Monoclinic Al3Ga2P4Sb from first principles

Al3Ga2P4Sb was built from Ga5P4Sb (Imm2; itself made from GaP by substitution) by replacing 60% of the Ga by Al in an ordered pattern.

Method
Structure relaxed by PBE in the program VASP. Also run on that structure: the hybrid PBE0@PBE (GPAW). Relaxed separately: the machine-learned potential PET-MAD-S 1.6.

Computing times, on virtual CPUs of a shared server
Method | k-points | One run
PBE (VASP) | 6×6×6 | not given
MS2 (GPAW) | 6×6×6 | 18 min on 2 CPUs
PBE0@PBE (GPAW) | 3×3×3 | 3.4 min on 2 CPUs
PET-MAD-S 1.6 | n/a | under 1 s on 1 CPU
One run is the wall time to compute the 10-atom cell from scratch, at fixed geometry with those k-points, plus any analysis of its bands, orbitals and charges, which differs between methods.

The PBE0@PBE k-mesh misses a band edge, which was reached by a step of 0.29 eV along the PBE bands. The formation energy's elemental references include orthorhombic P.

Properties
Method | Band gap (eV) | Formation energy (eV/atom) | Volume per atom (Å³) | Bulk modulus (GPa)
PBE | 0.75 | −0.424 | 22.46 | n/a
PBE0@PBE | 2.09 | n/a | n/a | n/a
PET-MAD-S 1.6 | n/a | −0.521 | 21.95 | 72

In PBE the gap is direct; the valence edge is mainly Sb p; the conduction edge is mainly P s, Ga p and Al p.

Stability
At 0 K, PET-MAD-S 1.6 finds no imaginary vibration in a supercell of 80 atoms. Its PBE energy of mixing from Ga5P4Sb and Al5P4Sb in the Imm2 structure is +9 meV/atom.

Structure
data_Al3Ga2P4Sb
_symmetry_space_group_name_H-M 'Cm'
_symmetry_Int_Tables_number 8
_cell_length_a 20.762
_cell_length_b 3.992
_cell_length_c 5.63
_cell_angle_alpha 90
_cell_angle_beta 105.66
_cell_angle_gamma 90
loop_
_atom_site_label
_atom_site_fract_x
_atom_site_fract_y
_atom_site_fract_z
P1 0.2043 0 0.454
P2 0.6051 0 0.8549
P3 0.3951 0 0.6463
P4 0.7957 0 0.0426
Al1 0.7 0 0.6903
Ga1 0.1102 0 0.1002
Al2 0.5003 0 0.5462
Al3 0.8895 0 0.877
Ga2 0.3 0 0.2899
Sb1 0.9999 0 0.2486